Relaxed structures: Pb3ZrTi2O9

One point defect at a time was put into Pb3ZrTi2O9: Ti vacancy (site 2 of 2); Pb vacancy (site 3 of 3); F interstitial. The perfect cell has 30 atoms. Its lattice was held, and the atoms relaxed.

A neutral Ti vacancy (site 2 of 2) in Pb3ZrTi2O9 (P4mm), 30-atom cell, spin-polarized, relaxed in PBE (doubtful: the result may have an error that comes from the set-up or the analysis):
29
Lattice="-3.9157 3.9157 0 -3.9157 -3.9157 0 3.9157 0 14.1353" pbc="T T T"
O -5.619 2.041 0.019
Pb -3.877 -3.736 0.687
Pb -3.864 0.459 0.805
O -3.873 -1.676 2.091
O -5.878 0.248 2.271
O -1.89 0.259 2.28
O -3.887 2.171 2.454
Ti -1.994 -1.648 2.713
Ti -1.813 2.27 2.72
O -2.321 -1.559 4.434
O -1.427 2.363 4.424
Pb -0.025 -0.422 5.614
Pb -3.824 -0.699 5.954
O -3.723 1.381 6.465
O -1.93 -0.336 7.022
O -1.991 3.336 6.972
O -0.14 1.461 7.151
Ti -2.037 1.551 7.518
O -2.281 1.664 9.329
Pb 0.102 -0.054 9.748
O -1.442 -1.809 9.928
Pb -4.014 -0.004 9.873
O -0.113 1.614 11.472
O 2.212 0.029 11.633
O -2.628 0.087 11.808
O -0.078 -1.381 11.881
Zr -2.072 -1.881 12.1
Zr -1.987 1.988 12.196
O 1.697 1.998 14.124
